Relaxed structures: BaSrCu

In BaSrCu, one Cu atom in 12 (site 2 of 2) was replaced by Fe, Zn or Au. All runs used one cell of 36 atoms, in which the atoms and the lattice relaxed.

BaSrCu (P1), relaxed in HISS:
36
Lattice="-7.6546 8.98 -0.1035 2.5256 8.9463 -7.8353 -5.1645 -9.0453 -8.103" pbc="T T T"
Ba -5.22 -0.05 -12.274
Sr -8.94 2.192 -12.27
Ba -5.214 4.446 -12.246
Sr -8.934 6.688 -12.242
Ba -5.208 8.941 -12.219
Sr -1.274 2.203 -12.111
Cu -6.623 -2.314 -10.212
Cu -7.723 -0.073 -10.199
Cu -6.617 2.181 -10.185
Cu -7.717 4.422 -10.172
Cu -6.611 6.676 -10.157
Cu -7.711 8.918 -10.144
Cu -6.605 11.171 -10.13
Cu -0.05 4.433 -10.013
Ba -5.146 -4.583 -8.153
Sr -8.942 -2.336 -8.167
Ba -5.14 -0.088 -8.126
Sr -8.936 2.16 -8.139
Ba -5.134 4.407 -8.098
Sr -8.93 6.655 -8.112
Ba -5.128 8.902 -8.071
Sr -1.27 2.17 -7.981
Sr -1.264 6.665 -7.954
Ba -5.122 13.398 -8.043
Sr -1.258 11.161 -7.926
Ba -7.728 4.49 -4.356
Ba -7.722 8.985 -4.329
Sr -3.793 -2.248 -4.249
Sr -3.788 2.247 -4.221
Ba -0.061 4.5 -4.198
Sr -3.782 6.742 -4.194
Cu -1.47 -2.26 -2.164
Cu -2.57 -0.018 -2.151
Cu -1.464 2.236 -2.136
Cu -2.564 4.477 -2.123
Ba -7.642 8.947 -0.181

BaSrCu (P1), relaxed in HSE06:
36
Lattice="-7.6199 8.9318 -0.091 2.5429 8.9121 -7.837 -5.1223 -8.9914 -8.0569" pbc="T T T"
Ba -5.171 -0.042 -12.229
Sr -8.874 2.189 -12.216
Ba -5.163 4.43 -12.208
Sr -8.866 6.662 -12.195
Ba -5.156 8.903 -12.186
Sr -1.239 2.203 -12.082
Cu -6.552 -2.293 -10.164
Cu -7.668 -0.062 -10.154
Cu -6.545 2.18 -10.142
Cu -7.66 4.41 -10.132
Cu -6.537 6.652 -10.121
Cu -7.653 8.883 -10.111
Cu -6.53 11.125 -10.099
Cu -0.025 4.423 -9.998
Ba -5.096 -4.545 -8.108
Sr -8.875 -2.313 -8.121
Ba -5.088 -0.073 -8.087
Sr -8.868 2.16 -8.1
Ba -5.08 4.4 -8.065
Sr -8.86 6.632 -8.078
Sr -1.233 2.173 -7.966
Ba -5.073 8.872 -8.044
Ba -5.065 13.345 -8.023
Sr -1.225 6.645 -7.945
Sr -1.218 11.118 -7.923
Ba -7.691 4.463 -4.328
Ba -7.684 8.936 -4.306
Sr -3.774 -2.237 -4.224
Sr -3.767 2.236 -4.202
Ba -0.056 4.477 -4.194
Sr -3.759 6.708 -4.181
Cu -1.445 -2.247 -2.15
Cu -2.561 -0.016 -2.14
Cu -1.437 2.226 -2.128
Cu -2.553 4.456 -2.118
Ba -7.601 8.905 -0.164

Fe substituting for Cu (site 2 of 2) in BaSrCu (P1), 1 in 12, spin-polarized, relaxed in PBEsol:
36
Lattice="-7.4185 8.588 -0.0456 2.5855 8.6251 -7.6489 -4.9022 -8.6099 -7.6593" pbc="T T T"
Ba -4.877 0.042 -11.712
Sr -8.492 2.149 -11.717
Sr -1.057 2.162 -11.653
Ba -4.87 4.238 -11.698
Sr -8.484 6.442 -11.709
Ba -4.835 8.584 -11.705
Cu -6.235 -2.134 -9.711
Cu -7.338 0.027 -9.708
Fe -6.275 2.152 -9.684
Cu -7.338 4.272 -9.71
Cu 0.121 4.316 -9.694
Cu -6.213 6.435 -9.717
Cu -7.316 8.589 -9.729
Cu -6.184 10.748 -9.727
Sr -8.584 -2.156 -7.776
Sr -8.587 2.144 -7.763
Sr -8.574 6.441 -7.795
Sr -1.122 6.457 -7.761
Sr -1.128 10.768 -7.788
Ba -4.921 -4.285 -7.681
Ba -4.891 0.059 -7.737
Sr -1.107 2.157 -7.742
Ba -4.888 4.226 -7.731
Ba -4.868 8.565 -7.719
Ba -4.847 12.899 -7.738
Ba -7.402 4.292 -4.064
Ba -7.391 8.607 -4.071
Sr -3.63 -2.143 -4.026
Sr -3.604 2.162 -4.028
Ba 0.043 4.339 -4.037
Sr -3.602 6.463 -4.04
Cu -2.441 4.315 -2.056
Cu -1.344 -2.147 -2.036
Cu -2.449 0.004 -2.049
Cu -1.328 2.165 -2.034
Ba -0.019 -0.007 -0.017

Fe substituting for Cu (site 2 of 2) in BaSrCu (P1), 1 in 12, spin-polarized, relaxed in r2SCAN (doubtful):
36
Lattice="-7.7658 8.7232 -0.0585 2.7105 8.775 -7.7908 -5.1492 -8.7499 -7.7938" pbc="T T T"
Sr -8.815 2.187 -11.994
Sr -8.82 6.561 -11.954
Ba -5.07 -0.024 -11.893
Sr -1.055 2.213 -11.885
Ba -5.059 4.377 -11.913
Ba -5.033 8.753 -11.923
Cu -6.633 -2.166 -9.884
Cu -7.676 0.022 -9.907
Cu -7.647 4.36 -9.903
Cu 0.185 4.396 -9.888
Cu -6.58 6.545 -9.904
Cu -7.591 8.74 -9.935
Cu -6.555 10.934 -9.914
Fe -6.61 2.183 -9.848
Sr -9.081 -2.198 -7.986
Sr -9.1 2.187 -7.957
Sr -9.001 6.565 -7.965
Sr -1.211 10.965 -7.972
Sr -1.209 2.201 -7.906
Sr -1.198 6.579 -7.928
Ba -5.249 -4.349 -7.778
Ba -5.166 -0.018 -7.796
Ba -5.136 4.396 -7.809
Ba -5.164 8.747 -7.826
Ba 2.608 8.78 -7.758
Ba -5.153 13.129 -7.826
Sr -3.704 2.175 -4.151
Sr -3.684 6.548 -4.177
Sr -3.738 -2.187 -4.123
Ba -7.704 4.34 -4.115
Ba 0.088 4.363 -4.052
Ba -7.689 8.71 -4.102
Cu -1.478 -2.195 -2.071
Cu -2.499 -0.004 -2.101
Cu -1.464 2.189 -2.076
Cu -2.494 4.379 -2.121

Zn substituting for Cu (site 2 of 2) in BaSrCu (P1), 1 in 12, relaxed in PBEsol:
36
Lattice="-7.408 8.6288 -0.0676 2.5524 8.6598 -7.6232 -4.9315 -8.6619 -7.6839" pbc="T T T"
Ba -4.868 -0.07 -11.771
Ba -4.853 4.384 -11.762
Ba -4.914 8.668 -11.753
Sr -8.568 2.147 -11.701
Sr -1.148 2.164 -11.662
Sr -8.543 6.445 -11.715
Cu -6.262 -2.192 -9.745
Cu -7.322 -0.016 -9.723
Zn -6.121 2.148 -9.713
Cu -7.3 4.305 -9.723
Cu 0.049 4.333 -9.677
Cu -6.235 6.49 -9.738
Cu -7.374 8.63 -9.745
Cu -6.265 10.799 -9.745
Ba -4.898 -4.357 -7.759
Sr -8.6 -2.194 -7.783
Sr -8.589 2.134 -7.765
Sr -1.215 2.156 -7.755
Sr -8.573 6.449 -7.795
Ba -4.877 -0.104 -7.691
Ba -4.869 4.382 -7.671
Sr -1.151 6.492 -7.73
Ba -4.892 8.657 -7.744
Sr -1.115 10.815 -7.694
Ba -4.888 12.946 -7.741
Ba -7.453 8.638 -4.151
Ba -7.457 4.32 -4.116
Ba -0.033 4.312 -4.086
Sr -3.674 -2.163 -4.019
Sr -3.681 2.165 -3.998
Sr -3.659 6.507 -4.003
Cu -1.37 -2.166 -2.051
Cu -2.467 -0.003 -2.037
Cu -1.358 2.16 -2.047
Cu -2.466 4.318 -2.041
Ba -7.378 8.609 -0.146

Zn substituting for Cu (site 2 of 2) in BaSrCu (P1), 1 in 12, relaxed in r2SCAN:
36
Lattice="-7.7232 8.6929 -0.1416 2.6086 8.7435 -7.7459 -5.2709 -8.7733 -7.9162" pbc="T T T"
Ba -5.185 -0.107 -12.056
Sr -9.052 2.13 -12.036
Ba -5.15 4.372 -12.034
Sr -8.977 6.478 -12.04
Ba -5.181 8.711 -12
Sr -1.249 2.169 -11.912
Cu -6.728 -2.244 -10.018
Cu -7.739 -0.047 -10.017
Zn -6.586 2.138 -9.993
Cu -7.702 4.318 -10.011
Cu -6.668 6.516 -9.995
Cu -7.747 8.684 -10.024
Cu -6.685 10.875 -10.005
Cu -0.001 4.367 -9.879
Sr -9.122 -2.24 -8.071
Sr -9.074 6.479 -8.078
Ba -5.275 -4.429 -8.008
Sr -9.106 2.124 -8.048
Sr -1.377 2.169 -7.953
Ba -5.238 8.72 -7.955
Ba -5.212 13.056 -7.965
Ba -5.233 -0.11 -7.941
Ba -5.209 4.393 -7.907
Sr -1.32 6.554 -7.939
Sr -1.273 10.913 -7.885
Ba -7.78 4.329 -4.254
Ba -7.781 8.681 -4.294
Sr -3.822 -2.201 -4.147
Sr -3.824 2.17 -4.109
Ba -0.03 4.337 -4.146
Sr -3.79 6.556 -4.108
Cu -1.518 -2.195 -2.105
Cu -2.569 -0.012 -2.111
Cu -1.502 2.17 -2.094
Cu -2.547 4.355 -2.103
Ba -7.741 8.672 -0.245

Zn substituting for Cu (site 2 of 2) in BaSrCu (P1), 1 in 12, relaxed in HSE06:
36
Lattice="-7.5829 8.9245 -0.1372 2.531 8.9463 -7.8239 -5.1835 -9.016 -8.0609" pbc="T T T"
Ba -5.174 -0.123 -12.269
Sr -8.954 2.175 -12.224
Ba -5.1 4.496 -12.186
Sr -8.9 6.625 -12.21
Ba -5.189 8.918 -12.214
Sr -1.321 2.208 -12.072
Cu -6.599 -2.329 -10.188
Cu -7.666 -0.079 -10.16
Zn -6.426 2.175 -10.166
Cu -7.62 4.399 -10.14
Cu -6.549 6.675 -10.143
Cu -7.693 8.894 -10.146
Cu -6.56 11.142 -10.138
Cu -0.104 4.452 -10.007
Ba -5.079 -4.575 -8.196
Sr -8.938 -2.35 -8.145
Ba -5.091 -0.151 -8.091
Sr -8.887 2.136 -8.1
Sr -8.871 6.634 -8.124
Ba -5.077 8.92 -8.096
Ba -5.097 13.366 -8.075
Sr -1.338 2.206 -7.987
Ba -5.081 4.486 -8.015
Sr -1.282 6.684 -7.954
Sr -1.22 11.169 -7.889
Ba -7.706 4.436 -4.373
Ba -7.683 8.91 -4.392
Sr -3.815 -2.234 -4.213
Sr -3.814 2.236 -4.176
Ba -0.085 4.466 -4.234
Sr -3.796 6.715 -4.17
Cu -1.472 -2.251 -2.154
Cu -2.583 -0.013 -2.13
Cu -1.436 2.225 -2.136
Cu -2.551 4.455 -2.115
Ba -7.534 8.893 -0.267

Au substituting for Cu (site 2 of 2) in BaSrCu (P1), 1 in 12, relaxed in HSE06:
36
Lattice="-7.5976 8.9653 -0.115 2.5296 8.9622 -7.8399 -5.1396 -9.0294 -8.0615" pbc="T T T"
Ba -5.2 -0.056 -12.258
Sr -8.89 2.197 -12.231
Ba -5.182 4.471 -12.23
Sr -8.892 6.719 -12.209
Ba -5.184 8.953 -12.221
Sr -1.272 2.235 -12.076
Cu -6.572 -2.338 -10.181
Cu -7.735 -0.145 -10.172
Au -6.476 2.192 -10.159
Cu -7.727 4.518 -10.154
Cu -6.548 6.719 -10.143
Cu -7.66 8.949 -10.127
Cu -6.531 11.189 -10.126
Cu -0.041 4.461 -9.999
Ba -5.084 -4.578 -8.139
Sr -8.874 -2.348 -8.121
Ba -5.091 -0.092 -8.111
Sr -8.854 2.169 -8.117
Ba -5.08 4.443 -8.086
Sr -8.847 6.696 -8.082
Ba -5.055 8.928 -8.075
Ba -5.044 13.411 -8.063
Sr -1.23 2.207 -7.947
Sr -1.219 6.689 -7.944
Sr -1.199 11.172 -7.921
Ba -7.699 4.477 -4.37
Ba -7.661 8.969 -4.337
Sr -3.786 -2.239 -4.219
Sr -3.78 2.229 -4.202
Ba -0.064 4.49 -4.214
Sr -3.774 6.703 -4.187
Cu -1.446 -2.256 -2.157
Cu -2.551 -0.018 -2.139
Cu -1.433 2.227 -2.143
Cu -2.55 4.454 -2.123
Ba -7.557 8.94 -0.204
